Crystal record: Mn2Sb2Sn4O13 (Imm2)

The starting structure is that of Pb4Sn2Sb2O13 (Imm2), with Sn replaced by Mn, and Pb replaced by Sn.

Method
VASP relaxed the atoms and the lattice in PBE+U, with PBE PAW potentials (O, Mn_pv, Sn_d, Sb), a 520 eV cutoff, Gaussian smearing of 0.05 eV, U = 3.9 eV on Mn d and 4×4×4 k-points along the computed cell's own vectors. r2SCAN was run once at that geometry, with no U, from the same starting spins. The spins are collinear and spin–orbit coupling is left out, so no moment has an orbital part. An atom's moment is the part within a sphere round it, so the atoms' moments needn't add up to the cell's. In a test, such moments on V to Ni lay typically 0.2 to 0.4 μB from measured ordered moments. In a test, a search of spin orders like the one below ended with antiparallel spins for three in four known antiferromagnets, and with parallel ones for seven in eight ferromagnets.

Computing times, on virtual CPUs of a shared server
Method | k-points | Work | Runs | Total CPU time
PBE+U (VASP) | 4×4×4 | 1 cell of 21 atoms, relaxed | 5 | 2.4 h
r2SCAN (VASP) | 4×4×4 | 1 cell of 21 atoms, fixed geometry | 1 | 64 min
A total includes any relaxation, mostly from another method's geometry, and further runs for band edges, spin states, other properties or references, whose cells and meshes can differ.

A machine-learned potential finds that the relaxed structure, once disturbed, distorts and gains about 12 meV per atom or more. In a metal, r2SCAN tends to overstate moments. The PBE+U formation energy is against the pure elements, each relaxed by the same method but with no U on Mn. It includes the fitted corrections of Wang et al. (2021) that the Materials Project uses: −0.687 eV for each O and −1.668 eV for each Mn. In a test on known compounds, such values lay typically 0.05 eV per atom from measured enthalpies, and over 0.18 in one case of ten. It doesn't show whether the crystal is stable against other compounds.

Structure
The crystal is orthorhombic, Imm2 (No. 44), with a = 7.341 Å, b = 7.385 Å, c = 10.291 Å. These and the sites are of the conventional cell, and the computed one has 21 atoms.

Element | Site | Position | Spin moment in PBE+U (μB) | Spin moment in r2SCAN (μB)
O | 2a | 0, 0, 0.1713 | −0.08 | −0.02
O | 2a | 0, 0, 0.5773 | 0.00 | 0.00
O | 8e | 0.2022, 0.1991, 0.3700 | −0.03 | 0.00
O | 2b | 1/2, 0, 0.3149 | −0.16 | −0.01
O | 2b | 0, 1/2, 0.4190 | −0.01 | 0.00
O | 8e | 0.3018, 0.1892, 0.1214 | −0.06 | −0.01
O | 2a | 0, 0, 0.8866 | −0.02 | −0.01
Mn | 4c | 0.2589, 0, 0.2469 | 3.28 | 2.92
Sn | 4c | 0.2521, 0, 0.7559 | 0.00 | 0.01
Sn | 4d | 0, 0.2439, 0.0218 | −0.02 | 0.01
Sb | 4d | 0, 0.2477, 0.4955 | 0.01 | 0.01

Results
Property | Method and value
Net spin moment of the 21-atom cell | PBE+U gives 6.00 μB, r2SCAN gives 6.00 μB
Formation energy | PBE+U gives −1.746 eV/atom
Volume | PBE+U gives 13.29 Å³ per atom

In PBE+U the state given has parallel spins, and no gap or one of under 0.1 eV. Its spins started with sizes of 5 μB on Mn. The crystal was first relaxed from a start with parallel spins, and one other pattern of signs was then tried at that geometry. The first state is the one given. The other had antiparallel spins that cancel, and lay 53 meV per atom of Mn above it. An order that wasn't tried may lie lower. The relaxation kept the symmetry of the atoms and their starting spins. Any distortions of under 0.02 Å were then averaged out.